Relaxed structures: AlGaNP

The amount of C in AlGaNP was varied, by putting it in place of one N atom (site 3 of 6) in cells of 48 and 24 atoms. In each cell the atoms and the lattice relaxed.

C substituting for N (site 3 of 6) in AlGaNP (Pm), 8.33% C, relaxed in PBE:
48
Lattice="0 0 6.9928 0.0033 -6.0794 3.4964 17.7308 -0.0078 3.4964" pbc="T T T"
Al 0.16 -2.854 2.04
N 2.051 -2.805 2.041
P 4.965 -0.863 2.046
Al 2.601 -0.838 2.044
Ga 0.121 -5.952 3.785
Ga 2.667 -3.873 3.785
P 5.028 -3.855 3.785
N 7.981 -1.931 3.785
Al 6.096 -1.834 3.785
Ga 6.031 -4.92 5.543
N 8.005 -4.855 5.536
Al 0.16 -2.854 5.53
Al 8.484 -2.88 5.539
N 2.051 -2.805 5.528
P 10.898 -2.85 5.511
P 4.965 -0.863 5.523
Al 12.006 -0.863 5.543
N 13.91 -0.925 5.53
Al 2.601 -0.838 5.525
Ga 0.096 -5.957 7.281
N 2.08 -5.976 7.281
Ga 8.57 -5.881 7.281
P 10.957 -5.937 7.281
Ga 2.648 -3.885 7.281
Ga 11.908 -3.869 7.281
P 4.989 -3.849 7.281
N 13.91 -3.84 7.281
C 8.011 -1.905 7.281
Al 14.416 -1.881 7.281
P 16.787 -1.908 7.281
Al 6.068 -1.831 7.281
Ga 6.031 -4.92 9.019
N 8.005 -4.855 9.027
Ga 14.496 -4.878 9.025
P 16.865 -4.891 9.025
Al 8.484 -2.88 9.023
Al 12.006 -0.863 9.019
N 13.91 -0.925 9.032
P 10.898 -2.85 9.051
N 2.108 -5.972 10.777
Ga 8.543 -5.992 10.777
P 10.965 -5.912 10.777
Ga 11.966 -3.879 10.777
N 13.953 -3.838 10.777
Al 14.431 -1.878 10.777
P 16.806 -1.901 10.777
Ga 14.496 -4.878 12.53
P 16.865 -4.891 12.53

C substituting for N (site 3 of 6) in AlGaNP (Pm), 16.7% C, relaxed in PBE:
24
Lattice="0 0 3.4812 -0.0009 6.0499 0 -17.8969 0.0008 0" pbc="T T T"
Ga -17.79 0.127 0.287
N -15.808 0.109 0.287
Ga -9.31 0.099 0.287
P -6.845 0.167 0.287
Ga -15.232 2.187 0.287
P -12.873 2.217 0.287
Ga -5.801 2.2 0.287
N -3.81 2.235 0.287
Al -11.744 4.235 0.287
C -9.811 4.153 0.287
Al -3.327 4.19 0.287
P -0.948 4.161 0.287
Ga -11.783 1.157 2.028
N -9.826 1.218 2.028
Ga -3.251 1.199 2.028
P -0.879 1.193 2.028
Al -17.732 3.213 2.028
Al -9.36 3.188 2.028
P -6.884 3.218 2.028
N -15.842 3.26 2.028
N -3.843 5.143 2.028
Al -15.293 5.222 2.028
P -12.931 5.198 2.028
Al -5.749 5.208 2.028
